Relaxed structures: Zr3Cu

In Zr3Cu, every Zr atom was replaced by Nb, Hf or Ta. Each began in the structure of Zr3Cu, and the atoms and the lattice relaxed within its symmetry.

Nb3Cu (Pm-3m), unstable to distortion according to a learned potential, relaxed in PBEsol (VASP):
{"group": "Pm-3m", "cell": {"a": 4.007}, "sites": [["Cu", "1a", 0, 0, 0], ["Nb", "3c", 0, 0.5, 0.5]]}

Hf3Cu (Pm-3m), unstable to distortion according to a learned potential, relaxed in PBEsol (VASP):
{"group": "Pm-3m", "cell": {"a": 4.207}, "sites": [["Cu", "1a", 0, 0, 0], ["Hf", "3c", 0, 0.5, 0.5]]}

Nb3Cu (Pm-3m), held on the lattice of Zr3Cu, relaxed in r2SCAN (VASP):
{"group": "Pm-3m", "cell": {"a": 4.302}, "sites": [["Cu", "1a", 0, 0, 0], ["Nb", "3c", 0, 0.5, 0.5]]}

Nb3Cu (Pm-3m), held on the lattice of Zr3Cu, relaxed in PBEsol (VASP):
{"group": "Pm-3m", "cell": {"a": 4.251}, "sites": [["Cu", "1a", 0, 0, 0], ["Nb", "3c", 0, 0.5, 0.5]]}
